Relaxed structures: InGaAsSb

In InGaAsSb, every Sb atom was replaced by P or Bi. Each began in the structure of InGaAsSb, and the atoms and the lattice relaxed within its symmetry.

InGaAsP (P3m1), relaxed in PBE (VASP):
{"group": "P3m1", "cell": {"a": 4.129, "c": 6.799}, "sites": [["As", "1b", "1/3", "2/3", 0.8877], ["Ga", "1a", 0, 0, 0.008], ["In", "1b", "1/3", "2/3", 0.4941], ["P", "1a", 0, 0, 0.3601]]}

InGaAsBi (P3m1), held on the lattice of InGaAsSb, relaxed in PBE (VASP):
{"group": "P3m1", "cell": {"a": 4.371, "c": 7.264}, "sites": [["As", "1b", "1/3", "2/3", 0.8933], ["Bi", "1a", 0, 0, 0.3529], ["Ga", "1a", 0, 0, 0.9734], ["In", "1b", "1/3", "2/3", 0.5303]]}
